Relaxed structures: Cr3Se4

In Cr3Se4, the spins of the Cr atoms were started parallel, alternating in sign from one plane of Cr to the next, or absent. The atoms, the lattice and the sizes of the moments relaxed in each state.

Cr3Se4 (C2/m), spins ferromagnetic, relaxed in PBEsol (GPAW):
{"group": "C2/m", "cell": {"a": 12.939, "b": 3.591, "c": 6.302, "beta": 117.28}, "sites": [["Cr", "2d", 0, 0.5, 0.5], ["Cr", "4i", 0.2386, 0, 0.2179], ["Se", "4i", 0.1193, 0.5, 0.9498], ["Se", "4i", 0.1332, 0, 0.4752]]}

Cr3Se4 (C2/m), spins ferromagnetic, relaxed in revTPSS (VASP):
{"group": "C2/m", "cell": {"a": 13.245, "b": 3.629, "c": 6.364, "beta": 117.1}, "sites": [["Cr", "2d", 0, 0.5, 0.5], ["Cr", "4i", 0.2395, 0, 0.2188], ["Se", "4i", 0.1214, 0.5, 0.9511], ["Se", "4i", 0.1339, 0, 0.4761]]}

Cr3Se4 (C2/m), spins ferromagnetic, relaxed in LDA (CP2K):
{"group": "C2/m", "cell": {"a": 12.792, "b": 3.559, "c": 6.238, "beta": 117.38}, "sites": [["Cr", "2d", 0, 0.5, 0.5], ["Cr", "4i", 0.2389, 0, 0.2176], ["Se", "4i", 0.1183, 0.5, 0.9497], ["Se", "4i", 0.1329, 0, 0.4742]]}

Cr3Se4 (C2/m), spins alternating (010) planes, relaxed in PBEsol (GPAW):
{"group": "C2/m", "cell": {"a": 12.826, "b": 3.511, "c": 6.059, "beta": 115.74}, "sites": [["Cr", "2d", 0, 0.5, 0.5], ["Cr", "4i", 0.2402, 0, 0.1951], ["Se", "4i", 0.1105, 0.5, 0.951], ["Se", "4i", 0.1398, 0, 0.4837]]}

Cr3Se4 (C2/m), spins alternating (010) planes, relaxed in revTPSS (VASP):
{"group": "C2/m", "cell": {"a": 13.141, "b": 3.578, "c": 6.163, "beta": 116.22}, "sites": [["Cr", "2d", 0, 0.5, 0.5], ["Cr", "4i", 0.2409, 0, 0.206], ["Se", "4i", 0.1147, 0.5, 0.9521], ["Se", "4i", 0.1376, 0, 0.4819]]}

Cr3Se4 (C2/m), spins alternating (010) planes, relaxed in LDA (CP2K):
{"group": "C2/m", "cell": {"a": 12.693, "b": 3.479, "c": 6.023, "beta": 115.89}, "sites": [["Cr", "2d", 0, 0.5, 0.5], ["Cr", "4i", 0.2402, 0, 0.1951], ["Se", "4i", 0.1102, 0.5, 0.9504], ["Se", "4i", 0.1393, 0, 0.4825]]}

Cr3Se4 (C2/m), no spin, relaxed in PBEsol (GPAW):
{"group": "C2/m", "cell": {"a": 12.61, "b": 3.16, "c": 6.004, "beta": 115.0}, "sites": [["Cr", "2d", 0, 0.5, 0.5], ["Cr", "4i", 0.2422, 0, 0.183], ["Se", "4i", 0.102, 0.5, 0.9371], ["Se", "4i", 0.1412, 0, 0.4739]]}

Cr3Se4 (C2/m), no spin, relaxed in revTPSS (VASP):
{"group": "C2/m", "cell": {"a": 12.743, "b": 3.166, "c": 6.03, "beta": 115.18}, "sites": [["Cr", "2d", 0, 0.5, 0.5], ["Cr", "4i", 0.2432, 0, 0.1831], ["Se", "4i", 0.1031, 0.5, 0.9372], ["Se", "4i", 0.1406, 0, 0.4733]]}

Cr3Se4 (C2/m), no spin, relaxed in LDA (CP2K):
{"group": "C2/m", "cell": {"a": 12.492, "b": 3.148, "c": 5.956, "beta": 114.98}, "sites": [["Cr", "2d", 0, 0.5, 0.5], ["Cr", "4i", 0.242, 0, 0.1831], ["Se", "4i", 0.1022, 0.5, 0.9375], ["Se", "4i", 0.141, 0, 0.4743]]}
